Relaxed structures: Co6PtNi

In Co6PtNi, every Ni atom was replaced by Mn or Pd. Each began in the structure of Co6PtNi, and the atoms and the lattice relaxed within its symmetry.

Co6PtNi (P4/mmm), spin-polarized, relaxed in PBEsol (VASP):
{"group": "P4/mmm", "cell": {"a": 3.545, "c": 7.021}, "sites": [["Co", "1c", 0.5, 0.5, 0], ["Co", "1d", 0.5, 0.5, 0.5], ["Co", "4i", 0, 0.5, 0.2614], ["Ni", "1b", 0, 0, 0.5], ["Pt", "1a", 0, 0, 0]]}

Co6PtMn (P4/mmm), spin-polarized, relaxed in PBEsol (VASP):
{"group": "P4/mmm", "cell": {"a": 3.532, "c": 7.053}, "sites": [["Co", "1c", 0.5, 0.5, 0], ["Co", "1d", 0.5, 0.5, 0.5], ["Co", "4i", 0, 0.5, 0.2596], ["Mn", "1b", 0, 0, 0.5], ["Pt", "1a", 0, 0, 0]]}

Co6PtPd (P4/mmm), held on the lattice of Co6PtNi, spin-polarized, relaxed in PBEsol (VASP):
{"group": "P4/mmm", "cell": {"a": 3.547, "c": 7.024}, "sites": [["Co", "1c", 0.5, 0.5, 0], ["Co", "1d", 0.5, 0.5, 0.5], ["Co", "4i", 0, 0.5, 0.2515], ["Pd", "1b", 0, 0, 0.5], ["Pt", "1a", 0, 0, 0]]}
